Relaxed structures: AgIn2Te3I

Films of AgIn2Te3I with (010) faces were cut to different thicknesses. Each has the bulk's composition, and bare surfaces. Indices refer to the conventional cell of the ordered crystal (Cm). The in-plane lattice was held at the bulk's, and all atoms relaxed.

AgIn2Te3I (Cm), relaxed in PBEsol:
{"group": "Cm", "cell": {"a": 14.582, "b": 4.443, "c": 7.818, "beta": 99.74}, "sites": [["Ag", "2a", 0.4969, 0.5, 0.9844], ["I", "2a", 0.3006, 0.5, 0.9477], ["In", "2a", 0.0003, 0.5, 0.5084], ["In", "2a", 0.2439, 0.5, 0.2685], ["Te", "2a", 0.0514, 0.5, 0.1791], ["Te", "2a", 0.0771, 0, 0.6966], ["Te", "2a", 0.3039, 0, 0.4846]]}

The (010) surface of AgIn2Te3I (Cm), 4.4 Å film, relaxed in PBEsol:
14
Lattice="7.8195 -0.0007 0 -2.4672 14.372 0 0 0 15.2262" pbc="T T F"
I 0.414 4.846 5.481
Te 3.553 8.401 5.782
Te 1.126 0.415 6.444
Te 2.065 11.619 6.634
In 1.718 2.957 7.085
In 2.188 6.587 7.23
Ag 5.682 7.97 7.219
Ag 6.863 0.773 8.02
In 0.896 13.762 7.994
In 0.464 10.131 8.132
Te 3.333 4.426 8.586
Te -0.058 7.579 8.792
Te 4.733 1.186 9.461
I -0.884 12.005 9.717

The (010) surface of AgIn2Te3I (Cm), 4.4 Å film, relaxed in r2SCAN:
14
Lattice="7.9979 0.0204 0 -2.4848 14.6418 0 0 0 15.2262" pbc="T T F"
I 0.448 4.92 5.547
Te 3.695 8.377 5.735
Te 1.979 11.953 6.426
Te 1.217 0.546 6.466
In 1.788 3.074 7.211
Ag 5.855 8.042 7.197
In 2.228 6.73 7.256
Ag 7.057 0.719 8.039
In 0.534 10.387 8.009
In 0.942 14.044 7.969
Te 3.257 4.625 8.786
Te 0.014 7.854 8.77
Te 4.896 1.033 9.504
I -0.835 12.221 9.662

The (010) surface of AgIn2Te3I (Cm), 6.7 Å film, relaxed in PBEsol:
21
Lattice="7.8195 -0.0007 0 -2.4672 14.372 0 0 0 17.4475" pbc="T T F"
I -0.629 4.738 6.111
Te 3.116 7.99 6.183
Te 1.579 0.603 6.275
Te 2.186 11.2 6.458
In 1.434 3.221 6.878
In 1.66 13.854 7.02
Ag 5.494 8.085 7.223
Te 3.181 4.343 8.726
In 0.666 10.708 8.742
I -1.936 11.798 8.71
Ag 0.444 0.301 8.824
Te 5.566 1.194 8.767
In 2.601 7.227 8.75
Te -0.193 8.046 8.752
Ag 5.488 8.075 10.272
In 1.331 3.071 10.382
In 1.655 13.843 10.499
I 6.964 4.536 10.917
Te 2.184 11.185 11.032
Te 3.114 7.978 11.319
Te 1.619 0.583 11.351

The (010) surface of AgIn2Te3I (Cm), 8.9 Å film, relaxed in PBEsol:
28
Lattice="7.8195 -0.0007 0 -2.4672 14.372 0 0 0 19.6689" pbc="T T F"
Te 1.466 0.778 5.948
Te 3.71 7.904 6.064
Te 2.02 11.522 6.33
I 6.685 4.486 6.696
In 1.307 14.047 7.085
Ag 6.012 7.355 7.173
In 1.071 3.054 7.429
Ag 0.15 0.288 8.348
In 0.459 10.779 8.445
In 2.84 7.211 8.506
I 5.66 11.761 8.521
Te 5.331 1.121 8.833
Te 3.065 4.34 8.841
Te 0.119 8.039 8.889
Te 1.352 0.849 10.78
Te 4.1 8.303 10.84
Te 1.835 11.525 10.825
I 6.897 4.572 11.146
In 4.073 0.022 11.165
In 1.695 3.587 11.222
Ag -1.081 7.47 11.32
In -0.157 10.235 12.236
Ag 7.243 0.168 12.497
In 2.544 6.852 12.586
I 5.458 11.669 12.969
Te 3.261 4.326 13.335
Te 4.941 0.718 13.607
Te 0.236 7.96 13.72

The (010) surface of AgIn2Te3I (Cm), 8.9 Å film, relaxed in r2SCAN:
28
Lattice="7.9979 0.0204 0 -2.4848 14.6418 0 0 0 19.6689" pbc="T T F"
Te 3.891 7.844 5.905
Te 1.444 0.814 6.123
I 7.108 4.677 6.275
Te 1.766 11.86 6.28
Ag 6.248 7.647 7.062
In 1.283 3.332 7.177
In 1.29 14.366 7.221
In 2.952 7.388 8.367
Ag 0.065 0.098 8.498
In 0.442 10.934 8.495
I 5.786 11.84 8.739
Te 3.125 4.49 8.841
Te 0.218 8.167 8.803
Te 5.445 1.084 8.916
Te 4.205 8.405 10.75
Te 1.886 11.812 10.825
Te 1.458 0.848 10.864
I 7.027 4.518 10.934
In 1.684 3.615 11.173
Ag -1.175 7.418 11.169
In 4.192 0.067 11.298
In 2.534 7.046 12.445
In 0.048 10.658 12.495
Ag 7.488 0.327 12.604
Te 3.01 4.54 13.387
I 5.876 12.006 13.403
Te 0.204 8.137 13.543
Te 5.131 0.518 13.761

The (010) surface of AgIn2Te3I (Cm), 11.1 Å film, relaxed in PBEsol:
35
Lattice="7.8195 -0.0007 0 -2.4672 14.372 0 0 0 21.8903" pbc="T T F"
Te 1.549 0.621 6.044
Te 3.355 8.047 6.076
I 6.811 4.537 6.541
Te 2.139 11.254 6.582
Ag 5.74 7.836 7.055
In 1.456 13.867 7.138
In 1.118 3.023 7.231
Ag 0.26 0.263 8.483
In 2.58 7.217 8.546
Te 5.466 1.228 8.701
Te 3.097 4.365 8.653
In 0.437 10.745 8.706
I 5.66 11.755 8.652
Te -0.119 8.008 8.783
In 4.274 0.023 10.948
Te 1.506 0.765 10.946
In 1.726 3.54 10.941
I 6.859 4.295 10.938
Ag 6.272 7.116 10.944
Te 3.768 8.119 10.948
Te 1.983 11.569 10.945
Te -0.118 8.003 13.108
Te 5.471 1.223 13.194
Te 3.099 4.359 13.23
In 0.442 10.74 13.186
I 5.666 11.754 13.242
In 2.58 7.208 13.347
Ag 0.267 0.259 13.412
In 1.124 3.008 14.648
Ag 5.738 7.836 14.832
In 1.462 13.858 14.756
I 6.816 4.524 15.333
Te 2.146 11.244 15.31
Te 3.355 8.038 15.817
Te 1.558 0.615 15.852

The (010) surface of AgIn2Te3I (Cm), 11.1 Å film, relaxed in r2SCAN:
35
Lattice="7.9979 0.0204 0 -2.4848 14.6418 0 0 0 21.8903" pbc="T T F"
Te 3.74 7.809 6.004
Te 1.454 0.775 6.099
I 7.122 4.698 6.241
Te 1.788 11.743 6.406
In 1.314 3.333 7.049
Ag 6.15 7.758 7.017
In 1.332 14.307 7.108
Ag 0.124 0.057 8.511
In 2.875 7.45 8.527
Te 5.505 1.148 8.707
Te 3.142 4.496 8.732
Te 0.132 8.194 8.734
In 0.373 10.97 8.659
I 5.709 11.835 8.667
Te 1.46 0.743 10.944
In 1.703 3.53 10.944
I 7.052 4.432 10.946
Ag 6.641 7.415 10.945
Te 4.063 8.311 10.944
Te 1.879 11.817 10.945
In 1.735 14.642 10.944
Te 5.505 1.148 13.181
Te 3.144 4.497 13.155
Te 0.133 8.195 13.156
In 0.373 10.971 13.231
I 5.709 11.835 13.222
Ag 0.124 0.057 13.377
In 2.875 7.45 13.361
In 1.318 3.337 14.842
In 1.332 14.309 14.781
Ag 6.151 7.756 14.872
Te 1.785 11.745 15.486
I 7.126 4.701 15.651
Te 1.453 0.777 15.789
Te 3.741 7.801 15.886
